Relaxed structures: PtHg2GaPb2

Shear strain was applied to PtHg2GaPb2 between [0001] and [11-20]. The strain is the decrease of the right angle between them, in hundredths of a radian. Indices refer to the conventional cell of the ordered crystal (R-3m). Only the atoms relaxed in the strained cells.

PtHg2GaPb2 (R-3m), +1.5% shear strain between [0001] and [11-20], relaxed in PBE:
{"group": "P-1", "cell": {"a": 4.726, "b": 4.726, "c": 8.585, "alpha": 89.59, "beta": 74.45, "gamma": 60.0}, "sites": [["Ga", "1g", 0, 0.5, 0.5], ["Hg", "2i", 0.246, 0.8769, 0.6312], ["Pb", "2i", 0.2517, 0.373, 0.1257], ["Pt", "1a", 0, 0, 0]]}

PtHg2GaPb2 (R-3m), +3% shear strain between [0001] and [11-20], relaxed in PBE:
{"group": "P-1", "cell": {"a": 4.727, "b": 4.727, "c": 8.552, "alpha": 89.18, "beta": 74.81, "gamma": 60.01}, "sites": [["Ga", "1g", 0, 0.5, 0.5], ["Hg", "2i", 0.246, 0.8766, 0.6312], ["Pb", "2i", 0.2539, 0.3708, 0.1256], ["Pt", "1a", 0, 0, 0]]}

PtHg2GaPb2 (R-3m), +4.5% shear strain between [0001] and [11-20], relaxed in PBE:
{"group": "P-1", "cell": {"a": 4.727, "b": 4.727, "c": 8.519, "alpha": 88.77, "beta": 75.18, "gamma": 60.01}, "sites": [["Ga", "1g", 0, 0.5, 0.5], ["Hg", "2i", 0.2461, 0.8762, 0.6311], ["Pb", "2i", 0.2561, 0.3686, 0.1256], ["Pt", "1a", 0, 0, 0]]}
